Relaxed structures: In7P2Sb5

In In7P2Sb5, one Sb atom in 10 (site 5 of 5) was replaced by S, Ge or Te. All runs used one cell of 28 atoms, in which the atoms and the lattice relaxed.

In7P2Sb5 (P1), relaxed in r2SCAN:
28
Lattice="-7.4655 2.2546 -0.0093 -0.0026 9.0098 -0.0012 1.3424 -4.5036 -13.4118" pbc="T T T"
Sb -1.344 0.001 -12.756
Sb -1.345 4.506 -12.757
In -1.984 -2.251 -11.187
In -1.985 2.254 -11.187
Sb -4.815 2.257 -10.997
Sb -4.816 6.762 -10.998
In -5.669 0.005 -9.551
In -5.67 4.509 -9.551
P -0.709 -2.251 -8.941
P -0.711 2.254 -8.942
In -1.262 0.002 -7.669
In -1.264 4.507 -7.67
Sb -4.091 0.002 -7.209
Sb -4.092 4.507 -7.209
In -4.918 2.255 -5.747
In -4.92 6.76 -5.748
P -0.01 0 -5.401
P -0.011 4.505 -5.402
In -0.607 2.253 -4.156
In -0.608 6.758 -4.157
Sb -3.336 2.252 -3.406
Sb -3.337 6.757 -3.406
In -3.978 4.505 -1.853
In -3.979 9.01 -1.854
Sb -6.778 4.508 -1.635
Sb -6.779 9.013 -1.635
In -7.439 2.256 -0.093
In -7.44 6.761 -0.094

In7P2Sb5 (P1), relaxed in PBEsol:
28
Lattice="-7.4296 2.2424 -0.0088 -0.0047 8.9542 -0.0023 1.3381 -4.4744 -13.3443" pbc="T T T"
Sb -1.334 0.002 -12.689
Sb -1.336 4.479 -12.69
In -1.972 -2.236 -11.123
In -1.974 2.241 -11.124
Sb -4.789 2.247 -10.944
Sb -4.791 6.724 -10.945
In -5.645 0.008 -9.501
In -5.647 4.486 -9.502
P -0.706 -2.236 -8.892
P -0.708 2.241 -8.893
In -1.254 0.003 -7.632
In -1.256 4.48 -7.633
Sb -4.067 0.004 -7.175
Sb -4.07 4.481 -7.176
In -4.899 2.243 -5.717
In -4.901 6.72 -5.718
P -0.011 0.001 -5.375
P -0.013 4.478 -5.376
In -0.605 2.24 -4.143
In -0.607 6.717 -4.144
Sb -3.319 2.237 -3.39
Sb -3.321 6.715 -3.392
In -3.958 4.477 -1.839
In -3.96 8.954 -1.84
Sb -6.746 4.483 -1.634
Sb -6.748 8.96 -1.635
In -7.402 2.244 -0.095
In -7.404 6.722 -0.096

S substituting for Sb (site 5 of 5) in In7P2Sb5 (P1), 1 in 10, relaxed in r2SCAN:
28
Lattice="-7.4381 2.2511 -0.0118 0.0006 9.0063 -0.0153 1.3377 -4.4802 -13.3255" pbc="T T T"
In -6.064 -2.199 -13.253
Sb -1.407 0.002 -12.681
Sb -1.378 4.527 -12.643
In -2.105 -2.227 -11.113
In -1.976 2.258 -11.108
Sb -4.798 2.269 -10.964
S -4.818 6.774 -10.909
In -5.644 -0.038 -9.564
In -5.59 4.586 -9.542
P -0.718 -2.274 -8.928
P -0.653 2.301 -8.908
In -1.2 0.013 -7.67
In -1.216 4.52 -7.607
Sb -4.051 -0.036 -7.239
Sb -4.042 4.548 -7.192
In -4.896 2.246 -5.81
In -4.887 6.777 -5.709
P 0.009 0.003 -5.384
P 0.014 4.519 -5.324
In -0.596 2.237 -4.138
In -0.572 6.794 -4.115
Sb -3.337 2.245 -3.44
Sb -3.307 6.767 -3.379
In -3.984 4.496 -1.888
In -3.963 9.026 -1.86
Sb -6.768 4.469 -1.582
Sb -6.762 9.046 -1.541
In -0.02 4.487 -0.101

S substituting for Sb (site 5 of 5) in In7P2Sb5 (P1), 1 in 10, relaxed in PBEsol:
28
Lattice="-7.3953 2.2407 -0.0142 -0.0016 8.9574 -0.0156 1.3268 -4.4557 -13.2434" pbc="T T T"
In -6.035 -2.18 -13.168
Sb -1.403 -0.001 -12.599
Sb -1.381 4.504 -12.558
In -2.108 -2.213 -11.036
In -1.968 2.244 -11.033
Sb -4.775 2.259 -10.906
S -4.8 6.743 -10.844
In -5.62 -0.037 -9.515
In -5.561 4.567 -9.491
P -0.721 -2.262 -8.868
P -0.653 2.289 -8.845
In -1.189 0.013 -7.626
In -1.208 4.497 -7.554
Sb -4.024 -0.037 -7.204
Sb -4.018 4.527 -7.151
In -4.869 2.234 -5.787
In -4.859 6.743 -5.673
P 0.009 0.002 -5.351
P 0.014 4.495 -5.285
In -0.594 2.223 -4.119
In -0.568 6.759 -4.092
Sb -3.321 2.232 -3.426
Sb -3.285 6.732 -3.356
In -3.958 4.469 -1.877
In -3.941 8.979 -1.846
Sb -6.731 4.442 -1.583
Sb -6.727 9.004 -1.535
In -0.023 4.461 -0.11

Ge substituting for Sb (site 5 of 5) in In7P2Sb5 (P1), 1 in 10, relaxed in r2SCAN:
28
Lattice="-7.4354 2.2213 0.0188 -0.0027 8.8764 -0.0007 1.3872 -4.4377 -13.447" pbc="T T T"
In -5.924 -2.21 -13.338
Sb -1.29 -0.039 -12.762
Sb -1.258 4.477 -12.764
In -2.12 -2.232 -11.15
In -1.947 2.229 -11.218
Sb -4.763 2.221 -10.985
Ge -4.748 6.66 -11.008
In -5.614 -0.139 -9.632
In -5.601 4.579 -9.623
P -0.672 -2.227 -8.996
P -0.659 2.226 -8.98
In -1.214 -0.008 -7.708
In -1.234 4.446 -7.693
Sb -4.046 0 -7.271
Sb -4.055 4.444 -7.253
In -4.88 2.215 -5.764
In -4.866 6.666 -5.746
P 0.01 0.001 -5.425
P 0.017 4.441 -5.418
In -0.584 2.22 -4.159
In -0.575 6.661 -4.152
Sb -3.312 2.218 -3.412
Sb -3.303 6.661 -3.398
In -3.959 4.44 -1.817
In -3.95 8.877 -1.806
Sb -6.755 4.408 -1.596
Sb -6.753 8.914 -1.585
In -7.397 6.656 -0.051

Ge substituting for Sb (site 5 of 5) in In7P2Sb5 (P1), 1 in 10, relaxed in PBEsol:
28
Lattice="-7.3959 2.2116 0.0189 -0.0033 8.8353 -0.0005 1.3806 -4.4175 -13.3788" pbc="T T T"
In -5.893 -2.2 -13.277
Sb -1.277 -0.043 -12.688
Sb -1.251 4.458 -12.694
In -1.936 2.217 -11.158
In -2.104 -2.223 -11.085
Ge -4.724 6.628 -10.952
Sb -4.738 2.21 -10.925
In -5.588 -0.138 -9.583
In -5.578 4.555 -9.574
P -0.668 -2.217 -8.945
P -0.658 2.214 -8.931
In -1.207 -0.008 -7.67
In -1.226 4.424 -7.656
Sb -4.022 0.003 -7.235
Sb -4.031 4.423 -7.219
In -4.856 2.206 -5.731
In -4.841 6.636 -5.718
P 0.009 0.002 -5.397
P 0.017 4.422 -5.393
In -0.579 2.212 -4.148
In -0.573 6.63 -4.142
Sb -3.293 2.21 -3.391
Sb -3.285 6.631 -3.379
In -3.935 4.421 -1.8
In -3.93 8.837 -1.794
Sb -6.723 4.386 -1.594
Sb -6.723 8.876 -1.584
In -7.352 6.626 -0.055

Te substituting for Sb (site 5 of 5) in In7P2Sb5 (P1), 1 in 10, relaxed in r2SCAN:
28
Lattice="-7.4937 2.2677 -0.011 0.0027 9.0797 -0.0132 1.3473 -4.5197 -13.4218" pbc="T T T"
Sb -1.382 0.037 -12.794
Sb -1.39 4.531 -12.776
In -1.872 -2.242 -11.229
In -1.978 2.274 -11.178
Sb -4.82 2.284 -11.041
Te -4.825 6.822 -11.014
In -5.692 0.099 -9.487
In -5.684 4.474 -9.489
P -0.715 -2.269 -8.938
P -0.703 2.288 -8.946
In -1.245 0.018 -7.684
In -1.237 4.546 -7.677
Sb -4.082 -0.009 -7.187
Sb -4.074 4.559 -7.186
In -4.94 2.277 -5.76
In -4.945 6.818 -5.737
P 0.001 0.005 -5.406
P -0.001 4.548 -5.396
In -0.606 2.272 -4.204
In -0.605 6.826 -4.205
Sb -3.341 2.268 -3.42
Sb -3.337 6.812 -3.407
In -4.017 4.535 -1.898
In -4.011 9.09 -1.896
Sb -6.821 4.553 -1.645
Sb -6.816 9.069 -1.646
In -0.05 0.008 -0.165
In -0.006 4.543 -0.105

Te substituting for Sb (site 5 of 5) in In7P2Sb5 (P1), 1 in 10, relaxed in PBEsol:
28
Lattice="-7.4483 2.2565 -0.0116 0.0007 9.0282 -0.0144 1.3395 -4.4925 -13.3407" pbc="T T T"
Sb -1.376 0.038 -12.714
Sb -1.384 4.506 -12.692
In -1.869 -2.226 -11.154
In -1.966 2.262 -11.104
Sb -4.792 2.275 -10.982
Te -4.798 6.787 -10.952
In -5.661 0.1 -9.438
In -5.651 4.456 -9.438
P -0.715 -2.255 -8.876
P -0.701 2.277 -8.884
In -1.235 0.019 -7.639
In -1.229 4.522 -7.629
Sb -4.055 -0.01 -7.148
Sb -4.048 4.536 -7.145
In -4.911 2.264 -5.733
In -4.916 6.783 -5.702
P 0.001 0.005 -5.373
P -0.003 4.523 -5.36
In -0.603 2.259 -4.183
In -0.601 6.789 -4.182
Sb -3.321 2.253 -3.404
Sb -3.315 6.775 -3.386
In -3.99 4.508 -1.887
In -3.983 9.04 -1.88
Sb -6.78 4.529 -1.644
Sb -6.775 9.021 -1.642
In -0.048 0.01 -0.162
In -0.01 4.518 -0.111
